Relaxed structures: Fe2CoNi

Films of Fe2CoNi with (100) faces were cut to different thicknesses. Each has the bulk's composition, and bare surfaces. Indices refer to the conventional cell of the ordered crystal (Imm2). On the hexagonal axes of the simpler crystal in which Co and Ni aren't told apart, (100) is of the type {11-20}. The in-plane lattice was held at the bulk's, and all atoms relaxed.

The (100) surface of Fe2CoNi (Imm2), 3.7 Å film, spin-polarized, relaxed in PBE:
12
Lattice="8.288 0 0 0 4.4228 0 0 0 15.4695" pbc="T T F"
Fe 2.117 3.707 6.533
Fe 6.171 3.707 6.533
Co 0 0.682 6.59
Ni 4.144 0.766 6.555
Fe 2.048 1.425 7.735
Fe 6.24 1.425 7.735
Ni 0 2.963 7.735
Co 4.144 2.998 7.735
Co 0 0.682 8.879
Ni 4.144 0.766 8.914
Fe 2.117 3.707 8.936
Fe 6.171 3.707 8.936

The (100) surface of Fe2CoNi (Imm2), 4.9 Å film, spin-polarized, relaxed in PBE:
16
Lattice="8.288 0 0 0 4.4228 0 0 0 16.7042" pbc="T T F"
Ni 4.144 0.716 6.615
Fe 2.134 3.72 6.551
Fe 6.154 3.72 6.551
Co 0 0.708 6.652
Ni 0 2.957 7.62
Fe 2.063 1.466 7.71
Fe 6.225 1.466 7.71
Co 4.144 2.938 7.679
Co 0 0.727 9.025
Fe 2.081 3.678 8.994
Fe 6.207 3.678 8.994
Ni 4.144 0.746 9.084
Ni 0 2.927 10.089
Co 4.144 2.919 10.052
Fe 2.01 1.508 10.153
Fe 6.278 1.508 10.153

The (100) surface of Fe2CoNi (Imm2), 6.2 Å film, spin-polarized, relaxed in PBE:
20
Lattice="8.288 0 0 0 4.4228 0 0 0 17.9389" pbc="T T F"
Fe 2.137 3.708 6.525
Fe 6.151 3.708 6.525
Co 0 0.68 6.617
Ni 4.144 0.758 6.561
Ni 0 2.944 7.644
Fe 2.067 1.448 7.688
Fe 6.221 1.448 7.688
Co 4.144 2.968 7.705
Co 0 0.759 8.969
Ni 4.144 0.753 8.969
Fe 2.039 3.697 8.969
Fe 6.249 3.697 8.969
Co 4.144 2.968 10.234
Fe 2.067 1.448 10.251
Fe 6.221 1.448 10.251
Ni 0 2.944 10.295
Co 0 0.68 11.322
Ni 4.144 0.758 11.378
Fe 2.137 3.708 11.414
Fe 6.151 3.708 11.414

The (100) surface of Fe2CoNi (Imm2), 7.4 Å film, spin-polarized, relaxed in PBE:
24
Lattice="8.288 0 0 0 4.4228 0 0 0 19.1736" pbc="T T F"
Fe 2.13 3.707 6.53
Fe 6.158 3.707 6.53
Ni 4.144 0.747 6.551
Co 0 0.674 6.663
Fe 2.077 1.457 7.689
Fe 6.211 1.457 7.689
Ni 0 2.937 7.667
Co 4.144 2.962 7.661
Co 0 0.734 9.016
Ni 4.144 0.738 8.978
Fe 2.061 3.709 8.96
Fe 6.227 3.709 8.96
Fe 2.083 1.498 10.213
Fe 6.205 1.498 10.213
Ni 0 2.949 10.195
Co 4.144 2.945 10.158
Ni 4.144 0.726 11.506
Co 0 0.75 11.513
Fe 2.067 3.668 11.485
Fe 6.221 3.668 11.485
Co 4.144 2.885 12.511
Fe 2.014 1.495 12.644
Fe 6.274 1.495 12.644
Ni 0 2.958 12.622
